Relaxed structures: CsCl

Films of CsCl with (110) faces were cut to different thicknesses. Each has the bulk's composition, and bare surfaces. The in-plane lattice was held at the bulk's, and all atoms relaxed.

The (110) surface of CsCl (Pm-3m), 8.4 Å film, relaxed in LDA (VASP):
6
Lattice="3.975 0 0 0 5.6215 0 0 0 18.6098" pbc="T T F"
Cl 1.988 0 6.528
Cs 0 2.811 6.534
Cs 0 0 9.305
Cl 1.988 2.811 9.305
Cl 1.988 0 12.082
Cs 0 2.811 12.076

The (110) surface of CsCl (Pm-3m), 11.2 Å film, relaxed in LDA (VASP):
8
Lattice="3.975 0 0 0 5.6215 0 0 0 21.4147" pbc="T T F"
Cl 1.988 0 6.532
Cs 0 2.811 6.521
Cs 0 0 9.301
Cl 1.988 2.811 9.277
Cl 1.988 0 12.138
Cs 0 2.811 12.114
Cs 0 0 14.894
Cl 1.988 2.811 14.883

The (110) surface of CsCl (Pm-3m), 14.0 Å film, relaxed in LDA (VASP):
10
Lattice="3.975 0 0 0 5.6215 0 0 0 24.2195" pbc="T T F"
Cl 1.988 0 6.528
Cs 0 2.811 6.525
Cs 0 0 9.295
Cl 1.988 2.811 9.283
Cl 1.988 0 12.11
Cs 0 2.811 12.11
Cs 0 0 14.925
Cl 1.988 2.811 14.936
Cl 1.988 0 17.691
Cs 0 2.811 17.695

The (110) surface of CsCl (Pm-3m), 16.8 Å film, relaxed in LDA (VASP):
12
Lattice="3.975 0 0 0 5.6215 0 0 0 27.0244" pbc="T T F"
Cl 1.988 0 6.52
Cs 0 2.811 6.513
Cs 0 0 9.287
Cl 1.988 2.811 9.271
Cl 1.988 0 12.114
Cs 0 2.811 12.101
Cs 0 0 14.923
Cl 1.988 2.811 14.91
Cs 0 2.811 17.737
Cl 1.988 0 17.754
Cs 0 0 20.512
Cl 1.988 2.811 20.505
